Orthorhombic Ru2CoNi from first principles

This crystal was built from Ru2CoCu (Pmm2; itself made from Co by substitution) by replacing Cu by Ni.

The geometry is from PBEsol (VASP, 500 eV cutoff) under symmetry constraints.

Computing times, on virtual CPUs of a shared server
Method | k-points | One run
PBEsol (VASP) | 15×9×9 | 3.7 min on 1 CPU
One run is the wall time to compute the 4-atom cell from scratch, at fixed geometry with those k-points, plus any analysis of its bands, orbitals and charges, which differs between methods.

The plasma energy is the unscreened one, from the bands' slopes on the Fermi surface, which was sampled on a fine grid of its own, and not on the k-mesh. It is not the plasmon's energy, which is shifted by transitions between bands. Among metals that have been measured, Drude fits to optical data mostly come within 10% of such values for simple and noble metals. They are up to about 40% lower for transition metals and their compounds, and lower still for strongly correlated ones. The mean over directions is a root mean square. Bulk Ru2CoNi was computed with parallel spins. At its relaxed geometry under PBEsol, the lower of two antiparallel starts ends about 20 meV per magnetic atom higher, and no other order was tried.

Property | PBEsol
Formation energy (eV/atom) | 0.121
Spin moment per atom (μB) | 0.43
Volume per atom (Å³) | 11.97
Drude plasma energy (mean over directions), in eV | 5.26

It has no band gap in PBEsol, and the states at the Fermi level are mainly Ru d, Co d and Ni d.

In PBEsol it is unstable against its elements.

The crystal is orthorhombic (Pmm2). Its primitive cell in extended XYZ format, in Å:
4
Lattice="2.611 0 0 0 4.1348 0 0 0 4.4351" pbc="T T T"
Co 1.306 2.067 0.772
Ni 0 0 1.45
Ru 0 2.067 2.917
Ru 1.306 0 3.731